Trigonal WHf2S5Te from first principles

This crystal was modelled from WMo2S5Te (P3m1; itself made from MoS2 by substitution) by replacing Mo by Ta, then replacing Ta by Hf.

r2SCAN+D3(BJ): meta-GGA DFT (our DFT code), gave the structure
HSE06+D3(BJ): hybrid DFT (our DFT code), relaxed for itself
rVV10: plane-wave DFT (our DFT code), relaxed for itself

Computing times, on virtual CPUs of a shared AMD EPYC server
Method | k-points | One run
r2SCAN+D3(BJ) (our DFT code) | 11×11×2 | 88 s on 1 CPU
rVV10 (our DFT code) | 11×11×2 | 63 s on 1 CPU
r2SCAN+D3(BJ)+SOC (VASP) | 11×11×2 | not given
HSE06+D3(BJ) (our DFT code) | 10×10×2 | 94 s on 6 CPUs
sX-LDA (VASP) | 6×6×1 | not given
One run is the wall time to compute the 9-atom cell from scratch, at fixed geometry with those k-points, plus any analysis of its bands, orbitals and charges, which differs between methods.

The formation energy's elemental references include the S8 molecule. HSE06+D3(BJ) (our DFT code): In tests on layered crystals, this functional made a layer's own lattice about 1% too small, and put the layers about 3% too close. HSE06+D3(BJ) tends to make a metal's bands too wide and its moments too large, so a GGA is often nearer to measurement. The density of states is a broadened average over interpolated bands, and can be 20% or more from the value at the Fermi level itself.

The crystal is trigonal (P3m1). Its primitive cell in extended XYZ format, in Å:
9
Lattice="-1.7108 -2.9632 0 3.4216 0 0 0 0 19.0058" pbc="T T T"
S 0 0 14.565
S 0 -1.975 17.55
S 0 -1.975 1.51
S 1.711 -0.988 4.548
S 1.711 -0.988 7.709
Hf 0 -1.975 6.124
Hf 1.711 -0.988 13.073
Te 0 0 10.954
W 0 0 0.027

Formation energy (eV/atom): r2SCAN+D3(BJ) gives −1.182, HSE06+D3(BJ) gives −1.181, rVV10 gives −1.049
Volume per atom (Å³): r2SCAN+D3(BJ) gives 21.41, HSE06+D3(BJ) gives 20.02, rVV10 gives 21.95
Bulk modulus (GPa): rVV10 gives 44
Density of states at E_F (states/eV per atom): r2SCAN+D3(BJ) gives 0.38, HSE06+D3(BJ) gives 0.30, rVV10 gives 0.49
Shear modulus (GPa): rVV10 gives 18
Highest phonon at Γ (cm⁻¹): r2SCAN+D3(BJ) gives 412, rVV10 gives 389

It has no band gap in r2SCAN+D3(BJ). It has none in HSE06+D3(BJ) either.

At 0 K, r2SCAN+D3(BJ) finds no imaginary vibration at the zone centre.